Relaxed structures: TiCo3Al2

In TiCo3Al2, every Ti atom was replaced by Cu, Zr, Nb or Ta. Each began in the structure of TiCo3Al2, and the atoms and the lattice relaxed within its symmetry.

TiCo3Al2 (P4/mmm), spin-polarized, relaxed in LDA (GPAW):
{"group": "P4/mmm", "cell": {"a": 2.874, "c": 8.321}, "sites": [["Al", "2g", 0, 0, 0.3373], ["Co", "1d", 0.5, 0.5, 0.5], ["Co", "2h", 0.5, 0.5, 0.1662], ["Ti", "1a", 0, 0, 0]]}

CuCo3Al2 (P4/mmm), spin-polarized, relaxed in LDA (GPAW):
{"group": "P4/mmm", "cell": {"a": 2.8, "c": 8.275}, "sites": [["Al", "2g", 0, 0, 0.3287], ["Co", "1d", 0.5, 0.5, 0.5], ["Co", "2h", 0.5, 0.5, 0.1645], ["Cu", "1a", 0, 0, 0]]}

CuCo3Al2 (P4/mmm), spin-polarized, relaxed in r2SCAN (our DFT code) (doubtful):
{"group": "P4/mmm", "cell": {"a": 2.737, "c": 9.343}, "sites": [["Al", "2g", 0, 0, 0.3431], ["Co", "1d", 0.5, 0.5, 0.5], ["Co", "2h", 0.5, 0.5, 0.1709], ["Cu", "1a", 0, 0, 0]]}

ZrCo3Al2 (P4/mmm), relaxed in LDA (GPAW):
{"group": "P4/mmm", "cell": {"a": 2.835, "c": 9.18}, "sites": [["Al", "2g", 0, 0, 0.3452], ["Co", "1d", 0.5, 0.5, 0.5], ["Co", "2h", 0.5, 0.5, 0.195], ["Zr", "1a", 0, 0, 0]]}

NbCo3Al2 (P4/mmm), relaxed in LDA (GPAW):
{"group": "P4/mmm", "cell": {"a": 2.75, "c": 9.309}, "sites": [["Al", "2g", 0, 0, 0.3443], ["Co", "1d", 0.5, 0.5, 0.5], ["Co", "2h", 0.5, 0.5, 0.1908], ["Nb", "1a", 0, 0, 0]]}

TaCo3Al2 (P4/mmm), relaxed in PBEsol (VASP):
{"group": "P4/mmm", "cell": {"a": 2.78, "c": 9.353}, "sites": [["Al", "2g", 0, 0, 0.3444], ["Co", "1d", 0.5, 0.5, 0.5], ["Co", "2h", 0.5, 0.5, 0.1901], ["Ta", "1a", 0, 0, 0]]}

TaCo3Al2 (P4/mmm), relaxed in LDA (GPAW):
{"group": "P4/mmm", "cell": {"a": 2.756, "c": 9.282}, "sites": [["Al", "2g", 0, 0, 0.3444], ["Co", "1d", 0.5, 0.5, 0.5], ["Co", "2h", 0.5, 0.5, 0.1902], ["Ta", "1a", 0, 0, 0]]}

CuCo3Al2 (P4/mmm), held on the lattice of TiCo3Al2, spin-polarized, relaxed in PBEsol (VASP):
{"group": "P4/mmm", "cell": {"a": 2.898, "c": 8.4}, "sites": [["Al", "2g", 0, 0, 0.3282], ["Co", "1d", 0.5, 0.5, 0.5], ["Co", "2h", 0.5, 0.5, 0.1632], ["Cu", "1a", 0, 0, 0]]}

CuCo3Al2 (P4/mmm), held on the lattice of TiCo3Al2, spin-polarized, relaxed in LDA (GPAW):
{"group": "P4/mmm", "cell": {"a": 2.874, "c": 8.321}, "sites": [["Al", "2g", 0, 0, 0.3277], ["Co", "1d", 0.5, 0.5, 0.5], ["Co", "2h", 0.5, 0.5, 0.1631], ["Cu", "1a", 0, 0, 0]]}

CuCo3Al2 (P4/mmm), held on the lattice of TiCo3Al2, spin-polarized, relaxed in r2SCAN (our DFT code) (doubtful):
{"group": "P4/mmm", "cell": {"a": 2.894, "c": 8.591}, "sites": [["Al", "2g", 0, 0, 0.333], ["Co", "1d", 0.5, 0.5, 0.5], ["Co", "2h", 0.5, 0.5, 0.1636], ["Cu", "1a", 0, 0, 0]]}
